Relaxed structures from a DFT study of interstitial Ag in WS2 (P63/mmc)

They can include metastable forms and reference structures, such as a clean host or a free molecule. Learned potentials proposed many of the starting structures, and made any amorphous part.

A periodic cell (AgS36W18, charge +1), relaxed in r2SCAN+rVV10:
55
Lattice="9.5115 0 0 4.7557 8.2372 0 0 0 12.4942" pbc="T T T"
Ag 14.255 8.23 0
S 1.607 0.934 1.719
S 4.759 0.928 1.669
S 7.904 0.939 1.722
S 3.179 3.665 1.669
S 6.339 3.665 1.67
S 9.514 3.66 1.665
S 4.76 6.38 1.723
S 7.922 6.416 1.665
S 11.106 6.417 1.664
W 3.186 1.842 3.243
W 6.32 1.843 3.248
W 4.753 4.555 3.248
W 7.924 4.578 3.224
W 11.096 4.578 3.222
W 9.51 7.325 3.221
W 9.509 1.843 3.256
W 6.348 7.318 3.256
W 12.67 7.318 3.255
S 1.597 0.925 4.801
S 4.756 0.914 4.798
S 7.919 0.925 4.803
S 3.165 3.667 4.798
S 6.352 3.671 4.801
S 9.515 3.679 4.789
S 4.757 6.401 4.803
S 7.941 6.407 4.788
S 11.087 6.406 4.788
S 3.181 1.832 7.7
S 6.326 1.831 7.699
S 9.51 1.836 7.684
S 4.753 4.558 7.699
S 7.916 4.566 7.687
S 11.101 4.569 7.689
S 6.348 7.313 7.684
S 9.51 7.323 7.69
S 12.67 7.312 7.686
W 1.597 0.92 9.232
W 7.919 0.92 9.231
W 9.514 3.682 9.24
W 4.758 6.395 9.231
W 7.947 6.395 9.241
W 11.08 6.395 9.243
W 4.758 0.912 9.266
W 3.171 3.66 9.266
W 6.343 3.659 9.264
S 3.162 1.821 10.823
S 6.345 1.821 10.823
S 9.509 1.855 10.765
S 4.754 4.577 10.822
S 7.928 4.572 10.818
S 11.089 4.572 10.818
S 6.362 7.301 10.766
S 9.508 7.309 10.818
S 12.659 7.303 10.766

A periodic cell (AgS36W18, charge -1), relaxed in r2SCAN+rVV10:
55
Lattice="9.5115 0 0 4.7557 8.2372 0 0 0 12.4942" pbc="T T T"
Ag 14.257 8.233 -0.001
S 1.613 0.933 1.712
S 4.763 0.936 1.678
S 7.909 0.927 1.718
S 3.193 3.662 1.683
S 6.325 3.658 1.688
S 9.512 3.659 1.671
S 4.754 6.396 1.71
S 7.922 6.411 1.676
S 11.096 6.41 1.678
W 7.917 4.566 3.233
W 11.102 4.559 3.231
W 9.499 7.34 3.235
W 3.193 1.842 3.271
W 6.327 1.836 3.275
W 9.513 1.838 3.258
W 4.754 4.58 3.281
W 6.342 7.326 3.26
W 12.676 7.322 3.264
S 1.591 0.926 4.819
S 4.759 0.912 4.822
S 7.931 0.922 4.824
S 3.174 3.671 4.823
S 6.341 3.67 4.819
S 9.513 3.675 4.793
S 4.76 6.422 4.828
S 7.938 6.401 4.797
S 11.076 6.397 4.795
S 3.192 1.84 7.692
S 6.329 1.837 7.69
S 9.508 1.815 7.659
S 4.754 4.563 7.694
S 7.926 4.567 7.669
S 11.092 4.565 7.665
S 6.336 7.316 7.663
S 9.507 7.325 7.666
S 12.676 7.311 7.668
W 1.591 0.915 9.223
W 7.926 0.911 9.227
W 9.513 3.656 9.208
W 4.755 6.399 9.229
W 7.939 6.402 9.213
W 11.073 6.395 9.216
W 4.768 0.897 9.253
W 3.165 3.678 9.256
W 6.349 3.671 9.254
S 3.172 1.827 10.809
S 6.346 1.826 10.811
S 9.514 1.84 10.778
S 4.755 4.579 10.817
S 7.942 4.579 10.8
S 11.074 4.576 10.804
S 6.357 7.312 10.771
S 9.504 7.302 10.809
S 12.653 7.304 10.772

A periodic cell (AgS36W18, atomic moments summing to 0.8 μB), relaxed in r2SCAN+rVV10:
55
Lattice="9.5115 0 0 4.7557 8.2372 0 0 0 12.4942" pbc="T T T"
S 1.611 0.934 1.716
S 4.761 0.932 1.674
S 7.907 0.933 1.72
S 3.185 3.664 1.676
S 6.332 3.662 1.679
S 9.512 3.659 1.668
S 4.756 6.388 1.716
S 7.921 6.414 1.669
S 11.101 6.414 1.67
W 7.921 4.573 3.227
W 11.098 4.569 3.226
W 9.505 7.331 3.227
W 3.189 1.843 3.257
W 6.324 1.84 3.262
W 9.511 1.84 3.256
W 4.754 4.566 3.264
W 6.345 7.322 3.257
W 12.672 7.32 3.259
S 1.594 0.926 4.81
S 4.758 0.912 4.808
S 7.925 0.923 4.813
S 3.169 3.67 4.81
S 6.347 3.67 4.809
S 9.514 3.677 4.79
S 4.758 6.411 4.814
S 7.939 6.404 4.792
S 11.081 6.401 4.791
S 3.186 1.836 7.697
S 6.328 1.834 7.696
S 9.509 1.826 7.673
S 4.753 4.56 7.697
S 7.92 4.567 7.679
S 11.098 4.567 7.678
S 6.342 7.314 7.675
S 9.508 7.325 7.679
S 12.673 7.311 7.678
W 1.595 0.917 9.229
W 7.922 0.915 9.23
W 9.513 3.67 9.224
W 4.756 6.397 9.231
W 7.942 6.398 9.226
W 11.077 6.394 9.229
W 4.763 0.906 9.261
W 3.169 3.668 9.262
W 6.346 3.664 9.26
S 3.166 1.824 10.817
S 6.346 1.823 10.818
S 9.511 1.848 10.772
S 4.755 4.578 10.82
S 7.935 4.575 10.809
S 11.082 4.574 10.812
S 6.36 7.306 10.769
S 9.506 7.306 10.813
S 12.655 7.303 10.77
Ag 14.259 8.233 12.492

A periodic cell (AgS36W18, charge +1), relaxed in r2SCAN+rVV10:
55
Lattice="9.5115 0 0 4.7557 8.2372 0 0 0 12.4942" pbc="T T T"
Ag 1.729 2.838 0.023
S 1.633 0.863 1.718
S 4.798 0.902 1.663
S 7.98 0.893 1.666
S 6.395 3.65 1.678
S 9.518 3.647 1.726
S 3.288 3.675 1.746
S 4.818 6.383 1.677
S 7.974 6.383 1.672
S 11.147 6.372 1.664
W 6.386 1.806 3.225
W 9.562 7.296 3.223
W 12.729 7.291 3.224
W 3.229 1.8 3.26
W 9.547 1.795 3.256
W 4.838 4.571 3.269
W 7.956 4.562 3.255
W 11.143 4.559 3.258
W 6.391 7.281 3.25
S 1.637 0.885 4.808
S 4.818 0.884 4.79
S 7.963 0.882 4.787
S 3.233 3.646 4.812
S 6.403 3.628 4.812
S 9.554 3.639 4.807
S 4.805 6.4 4.809
S 7.989 6.393 4.803
S 11.146 6.391 4.789
S 3.194 1.831 7.737
S 6.365 1.848 7.745
S 9.517 1.831 7.739
S 11.111 4.592 7.736
S 9.519 7.324 7.736
S 12.71 7.33 7.745
S 4.782 4.589 7.758
S 7.929 4.589 7.757
S 6.355 7.315 7.757
W 1.6 0.913 9.286
W 4.799 0.911 9.288
W 7.933 0.918 9.302
W 3.198 3.675 9.286
W 6.359 3.672 9.325
W 9.518 3.673 9.286
W 4.775 6.415 9.324
W 7.947 6.418 9.32
W 11.116 6.444 9.288
S 3.215 1.795 10.806
S 9.503 1.819 10.836
S 11.093 4.627 10.806
S 6.356 1.83 10.874
S 4.76 4.576 10.883
S 7.949 4.58 10.881
S 6.357 7.335 10.881
S 9.535 7.333 10.87
S 12.691 7.33 10.874

A periodic cell (AgS76W38, atomic moments summing to 0.8 μB), relaxed in r2SCAN+rVV10:
115
Lattice="-11.0967 -8.2372 0 -12.6819 5.4914 0 -6.341 0 -12.4942" pbc="T T T"
S -23.788 -4.565 -10.889
S -20.611 -4.58 -10.875
S -17.436 -4.595 -10.865
S -14.259 -4.578 -10.879
S -25.367 -1.817 -10.874
S -22.193 -1.825 -10.898
S -19.02 -1.839 -10.888
S -15.851 -1.838 -10.894
S -12.67 -1.821 -10.895
S -9.49 -1.814 -10.864
S -23.766 0.927 -10.888
S -20.598 0.92 -10.876
S -17.446 0.918 -10.875
S -14.276 0.927 -10.895
S -11.092 0.928 -10.878
S -15.872 3.677 -10.864
S -15.826 -7.304 -10.795
S -7.949 0.933 -10.793
S -19.022 3.638 -10.794
W -17.438 -6.393 -9.257
W -14.239 -6.382 -9.277
W -25.367 -3.651 -9.316
W -19.024 -3.662 -9.316
W -15.845 -3.661 -9.319
W -22.198 -3.649 -9.327
W -12.676 -3.65 -9.328
W -23.769 -0.907 -9.327
W -20.61 -0.919 -9.328
W -17.433 -0.92 -9.329
W -14.265 -0.909 -9.339
W -11.094 -0.904 -9.319
W -7.933 -0.915 -9.255
W -22.186 1.836 -9.316
W -19.023 1.806 -9.276
W -15.857 1.832 -9.318
W -12.689 1.838 -9.33
W -9.538 1.849 -9.278
W -17.432 4.575 -9.255
S -11.094 -4.569 -7.767
S -22.192 -1.825 -7.765
S -19.02 -1.828 -7.768
S -15.843 -1.824 -7.771
S -12.685 -1.82 -7.77
S -14.268 0.914 -7.771
S -12.683 3.666 -7.768
S -15.833 -7.306 -7.708
S -20.62 -4.549 -7.745
S -17.434 -4.547 -7.739
S -14.25 -4.545 -7.745
S -25.336 -1.825 -7.746
S -9.534 -1.836 -7.737
S -20.621 0.896 -7.745
S -17.423 0.893 -7.747
S -11.124 0.919 -7.746
S -7.944 0.932 -7.707
S -19.024 3.643 -7.703
S -15.831 3.65 -7.738
S -14.289 -6.395 -4.757
S -11.096 -6.388 -4.791
S -22.176 -3.677 -4.787
S -20.586 -0.91 -4.757
S -15.87 1.799 -4.75
S -12.686 1.801 -4.756
S -14.287 4.56 -4.787
S -17.437 -6.411 -4.726
S -18.995 -3.665 -4.748
S -15.852 -3.66 -4.723
S -12.697 -3.639 -4.747
S -9.499 -3.641 -4.749
S -17.435 -0.926 -4.724
S -14.277 -0.922 -4.723
S -11.1 -0.918 -4.727
S -7.928 -0.92 -4.729
S -4.784 -0.92 -4.748
S -19.026 1.823 -4.728
S -9.5 1.804 -4.749
W -12.688 -7.321 -3.239
W -20.582 -4.594 -3.216
W -17.43 -4.583 -3.164
W -14.263 -4.578 -3.176
W -11.097 -4.551 -3.218
W -7.934 -4.581 -3.178
W -22.187 -1.831 -3.239
W -19.026 -1.842 -3.175
W -15.854 -1.837 -3.156
W -12.687 -1.826 -3.166
W -9.51 -1.827 -3.166
W -6.351 -1.839 -3.168
W -17.444 0.904 -3.166
W -14.275 0.915 -3.176
W -11.096 0.917 -3.178
W -7.921 0.903 -3.167
W -4.753 0.906 -3.178
W -15.881 3.636 -3.218
W -12.682 3.647 -3.237
S -11.097 -6.384 -1.7
S -22.171 -3.678 -1.701
S -14.294 4.558 -1.7
S -14.248 -6.423 -1.63
S -19.027 -3.673 -1.616
S -15.844 -3.673 -1.6
S -12.674 -3.663 -1.619
S -9.522 -3.666 -1.619
S -6.353 -3.673 -1.606
S -20.63 -0.932 -1.63
S -17.45 -0.925 -1.599
S -14.269 -0.908 -1.6
S -11.099 -0.907 -1.606
S -7.926 -0.921 -1.596
S -4.753 -0.929 -1.621
S -15.86 1.832 -1.616
S -12.684 1.85 -1.63
S -9.509 1.834 -1.619
S -6.332 1.819 -1.605
Ag -0.003 -0.001 0

A periodic cell (AgS76W38, charge -1), relaxed in r2SCAN+rVV10:
115
Lattice="-11.0967 -8.2372 0 -12.6819 5.4914 0 -6.341 0 -12.4942" pbc="T T T"
S -23.786 -4.56 -10.891
S -20.609 -4.581 -10.876
S -17.434 -4.595 -10.866
S -14.257 -4.578 -10.884
S -25.366 -1.812 -10.874
S -22.193 -1.82 -10.903
S -19.018 -1.838 -10.89
S -15.847 -1.836 -10.896
S -12.665 -1.819 -10.898
S -9.485 -1.811 -10.866
S -23.762 0.93 -10.89
S -20.593 0.924 -10.878
S -17.445 0.922 -10.877
S -14.273 0.931 -10.898
S -11.087 0.93 -10.881
S -15.87 3.68 -10.866
S -15.825 -7.304 -10.799
S -7.945 0.933 -10.795
S -19.02 3.646 -10.797
W -17.436 -6.393 -9.258
W -14.239 -6.376 -9.273
W -19.022 -3.662 -9.318
W -15.84 -3.661 -9.32
W -25.365 -3.646 -9.317
W -22.197 -3.642 -9.329
W -12.674 -3.649 -9.329
W -23.766 -0.903 -9.327
W -20.61 -0.917 -9.33
W -17.431 -0.917 -9.331
W -14.262 -0.905 -9.341
W -11.089 -0.898 -9.32
W -7.927 -0.911 -9.254
W -22.181 1.838 -9.316
W -19.021 1.815 -9.273
W -15.854 1.835 -9.32
W -12.686 1.841 -9.333
W -9.533 1.848 -9.275
W -17.434 4.578 -9.254
S -11.091 -4.566 -7.767
S -22.192 -1.822 -7.764
S -19.016 -1.827 -7.77
S -15.839 -1.822 -7.774
S -12.681 -1.818 -7.772
S -14.265 0.918 -7.773
S -12.681 3.669 -7.77
S -15.833 -7.304 -7.703
S -20.619 -4.547 -7.744
S -17.432 -4.545 -7.74
S -14.247 -4.542 -7.741
S -25.334 -1.822 -7.746
S -9.532 -1.834 -7.736
S -20.618 0.897 -7.745
S -17.421 0.895 -7.748
S -11.123 0.921 -7.745
S -7.94 0.933 -7.701
S -19.023 3.647 -7.695
S -15.828 3.651 -7.738
S -14.292 -6.396 -4.756
S -11.096 -6.393 -4.8
S -22.18 -3.679 -4.793
S -20.587 -0.912 -4.758
S -15.873 1.796 -4.754
S -12.688 1.799 -4.754
S -9.501 1.802 -4.75
S -14.287 4.558 -4.792
S -17.439 -6.415 -4.724
S -18.997 -3.667 -4.749
S -15.855 -3.664 -4.721
S -12.699 -3.641 -4.746
S -9.502 -3.643 -4.749
S -17.439 -0.928 -4.722
S -14.281 -0.924 -4.72
S -11.103 -0.919 -4.724
S -7.928 -0.924 -4.731
S -4.786 -0.924 -4.748
S -19.029 1.82 -4.727
W -12.686 -7.323 -3.24
W -20.587 -4.594 -3.219
W -17.434 -4.587 -3.161
W -14.265 -4.581 -3.174
W -11.099 -4.561 -3.221
W -7.938 -4.584 -3.178
W -22.192 -1.835 -3.24
W -19.031 -1.847 -3.174
W -15.858 -1.841 -3.153
W -12.689 -1.829 -3.164
W -9.509 -1.829 -3.164
W -6.354 -1.843 -3.167
W -17.445 0.903 -3.165
W -14.279 0.915 -3.174
W -11.098 0.916 -3.176
W -7.923 0.896 -3.165
W -4.754 0.9 -3.177
W -15.881 3.63 -3.221
W -12.683 3.647 -3.236
S -11.099 -6.391 -1.697
S -22.175 -3.678 -1.698
S -14.295 4.558 -1.696
S -14.249 -6.426 -1.628
S -19.033 -3.676 -1.612
S -15.847 -3.677 -1.596
S -12.675 -3.668 -1.617
S -9.526 -3.669 -1.616
S -6.357 -3.676 -1.605
S -20.635 -0.935 -1.628
S -17.455 -0.926 -1.596
S -14.273 -0.909 -1.598
S -11.102 -0.908 -1.604
S -7.927 -0.926 -1.591
S -4.753 -0.934 -1.62
S -15.863 1.832 -1.61
S -12.686 1.849 -1.628
S -9.511 1.835 -1.618
S -6.334 1.814 -1.603
Ag -0.003 0 0

A periodic cell (AgS76W38, charge +1), relaxed in r2SCAN+rVV10:
115
Lattice="-11.0967 -8.2372 0 -12.6819 5.4914 0 -6.341 0 -12.4942" pbc="T T T"
S -23.786 -4.567 -10.89
S -20.61 -4.576 -10.877
S -17.435 -4.593 -10.867
S -14.259 -4.575 -10.878
S -25.363 -1.821 -10.877
S -22.191 -1.826 -10.896
S -19.02 -1.837 -10.89
S -15.85 -1.837 -10.895
S -12.671 -1.82 -10.895
S -9.491 -1.814 -10.867
S -23.768 0.926 -10.89
S -20.601 0.918 -10.877
S -17.442 0.915 -10.878
S -14.275 0.925 -10.895
S -11.095 0.927 -10.878
S -15.87 3.675 -10.867
S -15.824 -7.302 -10.795
S -7.952 0.936 -10.794
S -19.021 3.633 -10.794
W -17.435 -6.39 -9.261
W -14.236 -6.385 -9.287
W -25.364 -3.654 -9.318
W -22.196 -3.652 -9.329
W -19.022 -3.66 -9.318
W -15.847 -3.658 -9.32
W -12.674 -3.649 -9.33
W -23.77 -0.909 -9.329
W -20.608 -0.918 -9.329
W -17.433 -0.92 -9.33
W -14.266 -0.911 -9.338
W -11.095 -0.907 -9.32
W -7.936 -0.917 -9.26
W -22.188 1.836 -9.318
W -19.021 1.8 -9.286
W -15.855 1.832 -9.32
W -12.69 1.836 -9.33
W -9.539 1.852 -9.286
W -17.426 4.574 -9.261
S -11.095 -4.57 -7.769
S -14.251 -4.547 -7.751
S -25.337 -1.826 -7.751
S -22.191 -1.826 -7.77
S -19.02 -1.827 -7.768
S -15.844 -1.825 -7.771
S -12.685 -1.82 -7.772
S -17.423 0.895 -7.75
S -14.268 0.913 -7.772
S -11.122 0.92 -7.751
S -12.681 3.665 -7.768
S -15.829 -7.305 -7.717
S -20.618 -4.55 -7.75
S -17.433 -4.548 -7.74
S -9.532 -1.836 -7.74
S -20.62 0.897 -7.75
S -7.945 0.932 -7.716
S -19.022 3.64 -7.716
S -15.832 3.651 -7.741
S -14.287 -6.396 -4.759
S -11.097 -6.385 -4.784
S -22.173 -3.677 -4.783
S -20.586 -0.909 -4.76
S -12.685 1.803 -4.76
S -14.289 4.561 -4.783
S -17.438 -6.41 -4.731
S -18.996 -3.665 -4.748
S -15.85 -3.658 -4.728
S -12.696 -3.64 -4.749
S -9.499 -3.642 -4.75
S -17.433 -0.924 -4.728
S -14.275 -0.92 -4.729
S -11.098 -0.918 -4.731
S -7.927 -0.919 -4.73
S -4.782 -0.919 -4.75
S -19.024 1.825 -4.731
S -15.867 1.802 -4.749
S -9.501 1.805 -4.749
W -12.692 -7.319 -3.239
W -20.579 -4.596 -3.213
W -17.429 -4.581 -3.17
W -14.263 -4.577 -3.179
W -7.93 -4.581 -3.181
W -11.097 -4.545 -3.214
W -22.183 -1.828 -3.239
W -19.023 -1.838 -3.179
W -15.853 -1.834 -3.161
W -12.686 -1.825 -3.17
W -9.511 -1.827 -3.17
W -6.348 -1.836 -3.171
W -17.444 0.904 -3.17
W -14.271 0.914 -3.179
W -11.097 0.915 -3.181
W -7.922 0.907 -3.171
W -4.754 0.909 -3.182
W -15.883 3.64 -3.214
W -12.683 3.645 -3.239
S -11.097 -6.378 -1.706
S -22.167 -3.68 -1.705
S -14.296 4.556 -1.705
S -14.249 -6.42 -1.633
S -19.023 -3.672 -1.622
S -15.844 -3.67 -1.605
S -12.676 -3.66 -1.622
S -9.518 -3.663 -1.623
S -6.35 -3.671 -1.61
S -20.627 -0.93 -1.633
S -17.447 -0.924 -1.605
S -14.268 -0.908 -1.605
S -11.099 -0.908 -1.61
S -7.927 -0.919 -1.604
S -4.755 -0.924 -1.623
S -15.859 1.83 -1.622
S -12.683 1.848 -1.633
S -9.509 1.831 -1.623
S -6.332 1.822 -1.61
Ag -0.004 -0.001 -0.003

A periodic cell (AgS76W38, charge +1), relaxed in r2SCAN+rVV10:
115
Lattice="-11.0967 -8.2372 0 -12.6819 5.4914 0 -6.341 0 -12.4942" pbc="T T T"
S -23.773 -4.584 -10.912
S -20.592 -4.582 -10.893
S -15.836 -1.868 -10.876
S -25.369 -1.832 -10.877
S -22.189 -1.838 -10.906
S -19.011 -1.849 -10.891
S -12.661 -1.849 -10.89
S -9.488 -1.837 -10.907
S -23.767 0.908 -10.89
S -20.594 0.902 -10.913
S -17.421 0.89 -10.908
S -14.252 0.889 -10.911
S -11.071 0.907 -10.912
S -7.89 0.915 -10.881
S -19.002 3.648 -10.895
S -15.843 3.644 -10.895
S -15.839 -7.362 -10.808
S -17.45 -4.574 -10.8
S -14.225 -4.575 -10.796
W -12.666 1.817 -9.356
W -17.434 -6.426 -9.269
W -14.243 -6.429 -9.268
W -25.352 -3.678 -9.336
W -22.188 -3.673 -9.347
W -19.04 -3.656 -9.298
W -15.838 -3.661 -9.265
W -12.635 -3.656 -9.295
W -23.765 -0.926 -9.332
W -20.598 -0.923 -9.345
W -17.424 -0.931 -9.332
W -14.248 -0.93 -9.333
W -11.075 -0.92 -9.346
W -7.908 -0.928 -9.335
W -22.171 1.82 -9.345
W -19.009 1.811 -9.348
W -15.834 1.808 -9.347
W -9.496 1.822 -9.337
W -17.423 4.529 -9.302
S -20.623 -4.59 -7.766
S -11.052 -4.59 -7.762
S -25.328 -1.862 -7.753
S -22.177 -1.845 -7.784
S -19.021 -1.819 -7.764
S -15.835 -1.816 -7.75
S -12.651 -1.816 -7.763
S -9.495 -1.841 -7.785
S -20.591 0.904 -7.787
S -17.422 0.904 -7.785
S -14.245 0.906 -7.788
S -11.087 0.909 -7.788
S -7.936 0.891 -7.754
S -19.021 3.625 -7.768
S -15.824 3.622 -7.767
S -12.669 3.639 -7.789
S -15.839 -7.364 -7.727
S -17.447 -4.576 -7.724
S -14.23 -4.578 -7.724
S -11.142 -6.409 -4.774
S -9.533 -3.622 -4.777
S -20.606 -0.919 -4.778
S -17.457 -6.396 -4.714
S -14.314 -6.396 -4.733
S -22.218 -3.678 -4.748
S -19.03 -3.675 -4.738
S -15.872 -3.649 -4.715
S -12.725 -3.634 -4.746
S -17.426 -0.904 -4.737
S -14.285 -0.895 -4.712
S -11.132 -0.876 -4.736
S -7.932 -0.879 -4.737
S -4.775 -0.905 -4.714
S -15.866 1.838 -4.712
S -12.71 1.84 -4.712
S -9.533 1.842 -4.716
S -19.019 1.853 -4.75
S -14.303 4.562 -4.732
W -12.732 -7.328 -3.198
W -20.627 -4.561 -3.168
W -17.453 -4.569 -3.155
W -14.285 -4.567 -3.165
W -11.128 -4.559 -3.232
W -7.935 -4.559 -3.236
W -22.215 -1.833 -3.233
W -19.01 -1.838 -3.206
W -15.862 -1.82 -3.154
W -12.698 -1.816 -3.165
W -9.532 -1.781 -3.204
W -6.365 -1.819 -3.168
W -17.457 0.923 -3.166
W -11.121 0.936 -3.154
W -7.945 0.934 -3.155
W -4.783 0.924 -3.153
W -15.879 3.665 -3.152
W -12.706 3.674 -3.164
W -14.287 0.927 -3.144
S -11.14 -6.409 -1.693
S -9.532 -3.616 -1.702
S -20.6 -0.922 -1.705
S -14.285 -6.4 -1.606
S -15.863 -3.654 -1.593
S -12.68 -3.66 -1.62
S -6.383 -3.663 -1.625
S -22.214 -3.625 -1.621
S -19.04 -3.643 -1.61
S -17.459 -0.911 -1.609
S -14.277 -0.91 -1.588
S -11.109 -0.9 -1.608
S -7.953 -0.903 -1.61
S -4.787 -0.911 -1.593
S -15.884 1.836 -1.588
S -6.362 1.843 -1.587
S -12.701 1.854 -1.588
S -9.532 1.854 -1.594
S -14.293 4.592 -1.605
Ag -9.483 -5.461 -0.003

A periodic cell (AgS36W18, charge +1), relaxed in r2SCAN+rVV10:
55
Lattice="9.5115 0 0 4.7557 8.2372 0 0 0 12.4942" pbc="T T T"
S 1.58 0.907 1.396
S 4.726 0.904 1.397
S 7.906 0.887 1.422
S 3.15 3.633 1.397
S 6.327 3.644 1.396
S 9.485 3.644 1.397
S 4.728 6.393 1.42
S 7.905 6.383 1.395
S 11.085 6.394 1.421
W 6.34 7.315 2.949
W 3.15 1.812 2.974
W 6.298 1.821 2.953
W 9.509 1.819 2.951
W 4.734 4.529 2.952
W 11.071 4.529 2.951
W 7.902 4.553 2.967
W 9.465 7.312 2.95
W 12.658 7.298 2.983
S 1.57 0.9 4.528
S 4.736 0.898 4.531
S 7.909 1.015 4.496
S 3.153 3.643 4.531
S 6.32 3.64 4.527
S 9.495 3.639 4.526
S 4.848 6.328 4.492
S 10.97 6.328 4.495
S 7.906 6.394 4.524
Ag 12.682 7.287 5.916
S 3.142 1.827 7.896
S 6.323 1.819 7.911
S 9.466 1.817 7.911
S 4.726 4.587 7.912
S 7.893 4.569 7.895
S 11.065 4.588 7.911
S 6.295 7.307 7.912
S 9.495 7.307 7.911
S 12.65 7.318 8.133
W 1.558 0.913 9.46
W 4.733 0.911 9.461
W 7.899 0.962 9.527
W 3.144 3.665 9.462
W 6.309 3.656 9.46
W 9.488 3.657 9.457
W 4.769 6.382 9.529
W 7.899 6.409 9.457
W 11.03 6.382 9.529
S 3.142 1.826 11.007
S 6.286 1.842 11.043
S 9.507 1.843 11.041
S 4.729 4.541 11.043
S 11.06 4.541 11.041
S 7.895 4.57 11.008
S 6.34 7.329 11.041
S 9.453 7.325 11.041
S 12.651 7.317 11.068

A periodic cell (AgS36W18, charge +1), relaxed in r2SCAN+rVV10:
55
Lattice="9.5115 0 0 4.7557 8.2372 0 0 0 12.4942" pbc="T T T"
S 1.593 0.94 1.367
S 4.785 0.934 1.381
S 7.916 0.936 1.383
S 3.19 3.697 1.377
S 6.352 3.69 1.361
S 9.512 3.697 1.379
S 11.107 6.433 1.397
S 4.772 6.469 1.379
S 7.935 6.466 1.38
W 3.188 1.832 2.913
W 9.507 1.834 2.916
W 6.346 1.863 2.948
W 4.798 4.631 2.912
W 7.898 4.63 2.915
W 11.103 4.6 2.932
W 9.519 7.349 2.953
W 12.689 7.348 2.953
W 6.349 7.363 2.95
S 3.29 3.652 4.415
S 9.422 3.656 4.424
S 4.769 0.945 4.509
S 7.934 0.946 4.508
S 1.598 0.965 4.496
S 6.352 3.709 4.497
S 4.774 6.445 4.508
S 7.932 6.445 4.511
S 11.111 6.441 4.511
Ag 11.134 3.837 6.042
S 3.143 1.89 7.913
S 6.315 1.871 7.888
S 9.49 1.893 7.913
S 4.716 4.606 7.907
S 7.917 4.605 7.907
S 6.318 7.363 7.889
S 9.495 7.363 7.9
S 12.649 7.362 7.901
S 11.066 4.656 8.118
W 1.565 0.963 9.459
W 4.732 0.959 9.454
W 7.909 0.96 9.451
W 3.182 3.694 9.525
W 6.321 3.707 9.453
W 9.459 3.693 9.527
W 4.736 6.451 9.452
W 7.91 6.45 9.454
W 11.077 6.514 9.517
S 3.15 1.846 11.036
S 9.483 1.844 11.035
S 6.317 1.868 11.004
S 4.76 4.63 11.035
S 7.874 4.627 11.035
S 6.319 7.361 11.002
S 9.462 7.383 11.035
S 12.686 7.384 11.034
S 11.074 4.633 11.065

A periodic cell (AgS36W18, charge +1), relaxed in HSE06:
55
Lattice="9.5115 0 0 4.7557 8.2372 0 0 0 12.4942" pbc="T T T"
S 1.606 0.933 1.733
S 4.759 0.928 1.687
S 7.904 0.937 1.736
S 3.179 3.665 1.687
S 6.338 3.665 1.688
S 9.513 3.659 1.683
S 4.759 6.382 1.737
S 7.921 6.416 1.683
S 11.105 6.416 1.682
W 3.182 1.84 3.245
W 6.321 1.841 3.25
W 7.924 4.577 3.228
W 11.094 4.576 3.226
W 9.508 7.324 3.225
W 9.508 1.841 3.26
W 4.753 4.557 3.25
W 6.346 7.317 3.259
W 12.669 7.317 3.259
S 1.596 0.925 4.792
S 4.756 0.914 4.787
S 7.918 0.924 4.794
S 3.165 3.667 4.787
S 6.351 3.671 4.791
S 9.514 3.679 4.779
S 4.756 6.401 4.794
S 7.94 6.406 4.779
S 11.086 6.405 4.778
S 3.182 1.833 7.709
S 6.327 1.831 7.708
S 9.511 1.837 7.693
S 4.753 4.559 7.708
S 7.916 4.567 7.698
S 11.101 4.569 7.7
S 6.349 7.313 7.694
S 9.51 7.324 7.7
S 12.67 7.312 7.695
W 1.598 0.921 9.229
W 7.921 0.921 9.228
W 9.514 3.68 9.238
W 4.76 6.396 9.228
W 7.945 6.397 9.239
W 11.084 6.397 9.241
W 4.759 0.914 9.262
W 3.173 3.661 9.262
W 6.343 3.66 9.26
S 3.162 1.821 10.805
S 6.346 1.821 10.805
S 9.509 1.854 10.751
S 4.754 4.579 10.805
S 7.928 4.573 10.8
S 11.088 4.573 10.8
S 6.362 7.302 10.752
S 9.508 7.309 10.801
S 12.66 7.304 10.752
Ag 14.257 8.232 12.493

A periodic cell (AgS36W18, net moment 1 μB), relaxed in HSE06:
55
Lattice="9.5115 0 0 4.7557 8.2372 0 0 0 12.4942" pbc="T T T"
S 1.609 0.932 1.73
S 4.761 0.932 1.693
S 7.907 0.93 1.734
S 3.186 3.663 1.694
S 6.331 3.661 1.697
S 9.512 3.658 1.686
S 4.755 6.39 1.731
S 7.921 6.414 1.688
S 11.1 6.413 1.689
W 7.92 4.572 3.232
W 11.097 4.568 3.231
W 9.503 7.33 3.232
W 3.186 1.841 3.26
W 6.325 1.838 3.264
W 9.509 1.838 3.26
W 4.753 4.568 3.267
W 6.343 7.322 3.261
W 12.672 7.319 3.264
S 1.593 0.925 4.801
S 4.758 0.912 4.798
S 7.925 0.923 4.804
S 3.169 3.67 4.799
S 6.346 3.67 4.799
S 9.513 3.676 4.781
S 4.758 6.411 4.806
S 7.938 6.403 4.782
S 11.08 6.4 4.781
S 3.187 1.837 7.706
S 6.329 1.834 7.705
S 9.509 1.826 7.681
S 4.754 4.561 7.707
S 7.921 4.568 7.689
S 11.098 4.567 7.688
S 6.342 7.315 7.683
S 9.509 7.325 7.689
S 12.673 7.312 7.686
W 1.595 0.918 9.224
W 7.924 0.916 9.226
W 9.514 3.669 9.221
W 4.758 6.399 9.227
W 7.941 6.399 9.224
W 11.08 6.396 9.227
W 4.764 0.908 9.255
W 3.17 3.67 9.257
W 6.347 3.665 9.255
S 3.167 1.824 10.798
S 6.347 1.824 10.799
S 9.512 1.847 10.757
S 4.755 4.58 10.801
S 7.936 4.577 10.791
S 11.081 4.574 10.793
S 6.359 7.308 10.754
S 9.506 7.305 10.795
S 12.657 7.304 10.755
Ag 14.26 8.234 12.491
